Monoclinic Zr8SiCN6 from first principles

This crystal was modelled from Zr4CN3 (P2/m; itself made from ZrN by substitution) by replacing 50% of the C by Si in an ordered pattern.

VASP relaxed the cell in r2SCAN, with PBE PAW potentials (C, N, Si, Zr_sv), a 520 eV cutoff, Gaussian smearing of 0.1 eV. A copy was also relaxed with PBEsol (VASP) and the machine-learned potential PET-MAD-S 1.6.

Computing times, on virtual CPUs of a shared Intel Xeon server
Method | k-points | One run
r2SCAN (VASP) | 7×7×7 | 3.2 min on 16 CPUs
PBEsol (VASP) | 7×7×7 | 3.3 min on 8 CPUs
revTPSS (VASP) | 7×7×7 | 7.2 min on 8 CPUs
PET-MAD-S 1.6 | n/a | under 1 s on 1 CPU
One run is the wall time to compute the 16-atom cell from scratch, at fixed geometry with those k-points, plus any analysis of its bands, orbitals and charges, which differs between methods.

The formation energy's elemental references include diamond-cubic C. The density of states is a broadened average over interpolated bands, and can be 20% or more from the value at the Fermi level itself.

Property | r2SCAN | PBEsol | PET-MAD-S 1.6
Formation energy (eV/atom) | −1.466 | −1.436 | −1.503
Volume per atom (Å³) | 13.13 | 12.79 | 13.09
Bulk modulus (GPa) | n/a | n/a | 202
Density of states within 0.4 eV of E_F (states/eV per atom) | 0.30 | 0.32 | n/a

It has no band gap in r2SCAN, and the states at the Fermi level are mainly Zr d.

At 0 K, PET-MAD-S 1.6 finds no imaginary vibration at the zone centre.

The crystal is monoclinic (C2/m). Its primitive cell in extended XYZ format, in Å:
16
Lattice="-5.5988 -3.2851 -0.0218 5.5988 -3.2851 0.0218 0.0222 -3.2851 5.7098" pbc="T T T"
Si 2.81 -4.928 2.866
C -2.788 -4.928 2.844
N 0 -6.509 0
N 0 -3.346 0
N -2.799 -3.285 -0.011
N 2.799 -3.285 0.011
N 0.001 -4.928 2.791
N 0.021 -8.213 2.919
Zr 1.424 -4.928 4.911
Zr 1.438 -8.213 4.743
Zr -1.318 -6.458 3.853
Zr -1.318 -3.397 3.853
Zr 1.34 -3.173 1.857
Zr 1.34 -6.682 1.857
Zr -1.402 -1.643 0.798
Zr -1.416 -4.928 0.967